Relaxed structures: GeBiSb3Te7

One point defect at a time was put into GeBiSb3Te7: Te vacancy (site 1 of 7); Sb interstitial. The perfect cell has 36 atoms. Its lattice was held, and the atoms relaxed.

A neutral Te vacancy (site 1 of 7) in GeBiSb3Te7 (P3m1), 36-atom cell, relaxed in rev-vdW-DF2 (VASP):
{"group": "P31m", "cell": {"a": 7.492, "c": 23.732}, "sites": [["Bi", "1a", 0, 0, 0.0775], ["Bi", "2b", "1/3", "2/3", 0.0844], ["Ge", "3c", 0, 0.6657, 0.5022], ["Sb", "1a", 0, 0, 0.3461], ["Sb", "2b", "1/3", "2/3", 0.3469], ["Sb", "3c", 0, 0.3146, 0.9101], ["Sb", "3c", 0, 0.3331, 0.6578], ["Te", "1a", 0, 0, 0.5734], ["Te", "2b", "1/3", "2/3", 0.5724], ["Te", "2b", "1/3", "2/3", 0.8436], ["Te", "3c", 0, 0.3286, 0.1578], ["Te", "3c", 0, 0.3326, 0.4307], ["Te", "3c", 0, 0.657, 0.9933], ["Te", "3c", 0, 0.6663, 0.2742], ["Te", "3c", 0, 0.6718, 0.7297]]}

A neutral Sb interstitial in GeBiSb3Te7 (P3m1), 36-atom cell, spin-polarized, relaxed in rev-vdW-DF2 (VASP):
{"group": "P31m", "cell": {"a": 7.492, "c": 23.732}, "sites": [["Bi", "1a", 0, 0, 0.0657], ["Bi", "2b", "1/3", "2/3", 0.0676], ["Ge", "3c", 0, 0.6692, 0.5116], ["Sb", "1a", 0, 0, 0.2174], ["Sb", "1a", 0, 0, 0.365], ["Sb", "2b", "1/3", "2/3", 0.3622], ["Sb", "3c", 0, 0.332, 0.9012], ["Sb", "3c", 0, 0.3355, 0.6593], ["Te", "1a", 0, 0, 0.577], ["Te", "1a", 0, 0, 0.8312], ["Te", "2b", "1/3", "2/3", 0.5776], ["Te", "2b", "1/3", "2/3", 0.8305], ["Te", "3c", 0, 0.3311, 0.4414], ["Te", "3c", 0, 0.3404, 0.1457], ["Te", "3c", 0, 0.6564, 0.2879], ["Te", "3c", 0, 0.665, 0.7301], ["Te", "3c", 0, 0.6665, 0.9845]]}
